Relaxed structures: Pt2PdAl

In Pt2PdAl, one Al atom in 8 was replaced by Ga, Ge or Sn. All runs used one cell of 32 atoms, in which the atoms and the lattice relaxed.

Pt2PdAl (Fmmm), relaxed in PBEsol:
{"group": "Fmmm", "cell": {"a": 7.637, "b": 7.664, "c": 7.896}, "sites": [["Al", "8i", 0, 0, 0.2497], ["Pd", "8h", 0, 0.208, 0.5], ["Pt", "8f", 0.25, 0.25, 0.25], ["Pt", "8g", 0.2091, 0, 0]]}

Pt2PdAl (Fmmm), relaxed in HSE06:
{"group": "Fmmm", "cell": {"a": 7.614, "b": 7.747, "c": 7.913}, "sites": [["Al", "8i", 0, 0, 0.2469], ["Pd", "8g", 0.2007, 0, 0.5], ["Pt", "8f", 0.25, 0.25, 0.25], ["Pt", "8h", 0, 0.2048, 0]]}

Pt2PdAl (Fmmm), relaxed in HISS:
{"group": "Fmmm", "cell": {"a": 7.581, "b": 7.762, "c": 7.875}, "sites": [["Al", "8i", 0, 0, 0.2461], ["Pd", "8g", 0.2006, 0, 0.5], ["Pt", "8f", 0.25, 0.25, 0.25], ["Pt", "8h", 0, 0.2055, 0]]}

Ga substituting for Al in Pt2PdAl (Fmmm), 1 in 8, relaxed in r2SCAN:
{"group": "Imm2", "cell": {"a": 7.701, "b": 15.317, "c": 7.969}, "sites": [["Al", "2a", 0, 0, 0.748], ["Al", "2b", 0, 0.5, 0.2511], ["Al", "2b", 0, 0.5, 0.7485], ["Al", "4d", 0, 0.25, 0.2477], ["Al", "4d", 0, 0.2504, 0.752], ["Ga", "2a", 0, 0, 0.2525], ["Pd", "4d", 0, 0.1004, 0.0006], ["Pd", "4d", 0, 0.1498, 0.5003], ["Pd", "4d", 0, 0.3506, 0.4986], ["Pd", "4d", 0, 0.3991, 0.0008], ["Pt", "4c", 0.2027, 0.5, 0.4989], ["Pt", "4c", 0.2049, 0, 0.5006], ["Pt", "8e", 0.204, 0.2499, 0.0002], ["Pt", "8e", 0.2476, 0.3743, 0.75], ["Pt", "8e", 0.2493, 0.1251, 0.7501]]}

Ga substituting for Al in Pt2PdAl (Fmmm), 1 in 8, relaxed in PBEsol:
{"group": "Imm2", "cell": {"a": 7.648, "b": 15.315, "c": 7.903}, "sites": [["Al", "2a", 0, 0, 0.2507], ["Al", "2b", 0, 0.5, 0.2501], ["Al", "2b", 0, 0.5, 0.7504], ["Al", "4d", 0, 0.25, 0.7509], ["Al", "4d", 0, 0.2503, 0.2493], ["Ga", "2a", 0, 0, 0.7489], ["Pd", "4d", 0, 0.1035, 0.9995], ["Pd", "4d", 0, 0.1466, 0.4997], ["Pd", "4d", 0, 0.3537, 0.5011], ["Pd", "4d", 0, 0.3959, 0.9993], ["Pt", "4c", 0.2074, 0.5, 0.5011], ["Pt", "4c", 0.2098, 0, 0.4994], ["Pt", "8e", 0.2089, 0.2499, 0.9998], ["Pt", "8e", 0.2481, 0.3744, 0.25], ["Pt", "8e", 0.2494, 0.1251, 0.2499]]}

Ga substituting for Al in Pt2PdAl (Fmmm), 1 in 8, relaxed in HSE06:
{"group": "Imm2", "cell": {"a": 7.76, "b": 15.228, "c": 7.917}, "sites": [["Al", "2a", 0, 0, 0.7465], ["Al", "2b", 0, 0.5, 0.2525], ["Al", "2b", 0, 0.5, 0.7474], ["Al", "4d", 0, 0.25, 0.2464], ["Al", "4d", 0, 0.2503, 0.7533], ["Ga", "2a", 0, 0, 0.2538], ["Pd", "4d", 0, 0.1003, 0.9998], ["Pd", "4d", 0, 0.1498, 0.5002], ["Pd", "4d", 0, 0.3504, 0.4987], ["Pd", "4d", 0, 0.3992, 0.0008], ["Pt", "4c", 0.2038, 0.5, 0.4991], ["Pt", "4c", 0.2065, 0, 0.5011], ["Pt", "8e", 0.2051, 0.2499, 0.0001], ["Pt", "8e", 0.2477, 0.3743, 0.7499], ["Pt", "8e", 0.2495, 0.1251, 0.7501]]}

Ge substituting for Al in Pt2PdAl (Fmmm), 1 in 8, relaxed in r2SCAN:
{"group": "Imm2", "cell": {"a": 7.717, "b": 15.308, "c": 7.971}, "sites": [["Al", "2a", 0, 0, 0.7483], ["Al", "2b", 0, 0.5, 0.2496], ["Al", "2b", 0, 0.5, 0.7474], ["Al", "4d", 0, 0.2506, 0.753], ["Al", "4d", 0, 0.2513, 0.2473], ["Ge", "2a", 0, 0, 0.2549], ["Pd", "4d", 0, 0.0989, 0.0045], ["Pd", "4d", 0, 0.1513, 0.501], ["Pd", "4d", 0, 0.3506, 0.4985], ["Pd", "4d", 0, 0.3994, 0.0005], ["Pt", "4c", 0.2008, 0.5, 0.4966], ["Pt", "4c", 0.203, 0, 0.4981], ["Pt", "8e", 0.2037, 0.2496, 0.0005], ["Pt", "8e", 0.2474, 0.374, 0.7499], ["Pt", "8e", 0.2482, 0.1247, 0.7498]]}

Ge substituting for Al in Pt2PdAl (Fmmm), 1 in 8, relaxed in PBEsol:
{"group": "Imm2", "cell": {"a": 7.664, "b": 15.299, "c": 7.907}, "sites": [["Al", "2a", 0, 0, 0.7492], ["Al", "2b", 0, 0.5, 0.2484], ["Al", "2b", 0, 0.5, 0.7488], ["Al", "4d", 0, 0.2504, 0.7518], ["Al", "4d", 0, 0.2511, 0.2488], ["Ge", "2a", 0, 0, 0.2529], ["Pd", "4d", 0, 0.102, 0.0037], ["Pd", "4d", 0, 0.1481, 0.5012], ["Pd", "4d", 0, 0.3536, 0.4989], ["Pd", "4d", 0, 0.3964, 0.0004], ["Pt", "4c", 0.2055, 0.5, 0.4969], ["Pt", "4c", 0.2077, 0, 0.4983], ["Pt", "8e", 0.2084, 0.2496, 0.0004], ["Pt", "8e", 0.2479, 0.3741, 0.75], ["Pt", "8e", 0.2486, 0.1248, 0.7499]]}

Ge substituting for Al in Pt2PdAl (Fmmm), 1 in 8, relaxed in HSE06:
{"group": "Imm2", "cell": {"a": 7.761, "b": 15.231, "c": 7.922}, "sites": [["Al", "2a", 0, 0, 0.7475], ["Al", "2b", 0, 0.5, 0.2509], ["Al", "2b", 0, 0.5, 0.7468], ["Al", "4d", 0, 0.2506, 0.7539], ["Al", "4d", 0, 0.2516, 0.2462], ["Ge", "2a", 0, 0, 0.2556], ["Pd", "4d", 0, 0.0988, 0.0047], ["Pd", "4d", 0, 0.1515, 0.5006], ["Pd", "4d", 0, 0.3505, 0.4984], ["Pd", "4d", 0, 0.3997, 0.0006], ["Pt", "4c", 0.2019, 0.5, 0.497], ["Pt", "4c", 0.2034, 0, 0.4977], ["Pt", "8e", 0.2045, 0.2497, 0.0006], ["Pt", "8e", 0.2476, 0.3741, 0.7498], ["Pt", "8e", 0.2479, 0.1246, 0.7498]]}

Sn substituting for Al in Pt2PdAl (Fmmm), 1 in 8, relaxed in r2SCAN:
{"group": "Imm2", "cell": {"a": 7.755, "b": 15.37, "c": 7.987}, "sites": [["Al", "2a", 0, 0, 0.2547], ["Al", "2b", 0, 0.5, 0.2518], ["Al", "2b", 0, 0.5, 0.751], ["Al", "4d", 0, 0.2486, 0.246], ["Al", "4d", 0, 0.2497, 0.7528], ["Pd", "4d", 0, 0.1033, 0.0084], ["Pd", "4d", 0, 0.1483, 0.4979], ["Pd", "4d", 0, 0.3504, 0.4999], ["Pd", "4d", 0, 0.3963, 0.9997], ["Pt", "4c", 0.2023, 0.5, 0.5026], ["Pt", "4c", 0.2154, 0, 0.4914], ["Pt", "8e", 0.2069, 0.2501, 0.9998], ["Pt", "8e", 0.2449, 0.3728, 0.2503], ["Pt", "8e", 0.2472, 0.3738, 0.7493], ["Sn", "2a", 0, 0, 0.7472]]}

Sn substituting for Al in Pt2PdAl (Fmmm), 1 in 8, relaxed in PBEsol:
{"group": "Imm2", "cell": {"a": 7.696, "b": 15.418, "c": 7.899}, "sites": [["Al", "2a", 0, 0, 0.7478], ["Al", "2b", 0, 0.5, 0.2475], ["Al", "2b", 0, 0.5, 0.7505], ["Al", "4d", 0, 0.2489, 0.7517], ["Al", "4d", 0, 0.2495, 0.2487], ["Pd", "4d", 0, 0.1079, 0.9935], ["Pd", "4d", 0, 0.1439, 0.5018], ["Pd", "4d", 0, 0.355, 0.4991], ["Pd", "4d", 0, 0.3919, 0.0012], ["Pt", "4c", 0.2091, 0.5, 0.4971], ["Pt", "4c", 0.222, 0, 0.5077], ["Pt", "8e", 0.2139, 0.2501, 0.0001], ["Pt", "8e", 0.2446, 0.3729, 0.7497], ["Pt", "8e", 0.2482, 0.3739, 0.2505], ["Sn", "2a", 0, 0, 0.2512]]}

Sn substituting for Al in Pt2PdAl (Fmmm), 1 in 8, relaxed in HSE06:
{"group": "Imm2", "cell": {"a": 7.816, "b": 15.263, "c": 7.941}, "sites": [["Al", "2a", 0, 0, 0.7436], ["Al", "2b", 0, 0.5, 0.2508], ["Al", "2b", 0, 0.5, 0.7464], ["Al", "4d", 0, 0.2488, 0.7556], ["Al", "4d", 0, 0.2499, 0.2457], ["Pd", "4d", 0, 0.1029, 0.9913], ["Pd", "4d", 0, 0.1489, 0.5021], ["Pd", "4d", 0, 0.3499, 0.5005], ["Pd", "4d", 0, 0.397, 0.0001], ["Pt", "4c", 0.2034, 0.5, 0.4976], ["Pt", "4c", 0.2156, 0, 0.5085], ["Pt", "8e", 0.2073, 0.2501, 0.0001], ["Pt", "8e", 0.2454, 0.3731, 0.7497], ["Pt", "8e", 0.2469, 0.3737, 0.2507], ["Sn", "2a", 0, 0, 0.2542]]}

Sn substituting for Al in Pt2PdAl (Fmmm), 1 in 8, relaxed in HISS:
{"group": "Imm2", "cell": {"a": 7.834, "b": 15.195, "c": 7.898}, "sites": [["Al", "2a", 0, 0, 0.7428], ["Al", "2b", 0, 0.5, 0.2516], ["Al", "2b", 0, 0.5, 0.7452], ["Al", "4d", 0, 0.249, 0.7565], ["Al", "4d", 0, 0.2501, 0.245], ["Pd", "4d", 0, 0.1027, 0.9912], ["Pd", "4d", 0, 0.1491, 0.5025], ["Pd", "4d", 0, 0.3499, 0.501], ["Pd", "4d", 0, 0.3973, 0.9995], ["Pt", "4c", 0.2042, 0.5, 0.4975], ["Pt", "4c", 0.2157, 0, 0.5084], ["Pt", "8e", 0.2078, 0.2501, 0.0001], ["Pt", "8e", 0.2461, 0.3732, 0.7497], ["Pt", "8e", 0.2465, 0.3737, 0.2508], ["Sn", "2a", 0, 0, 0.255]]}
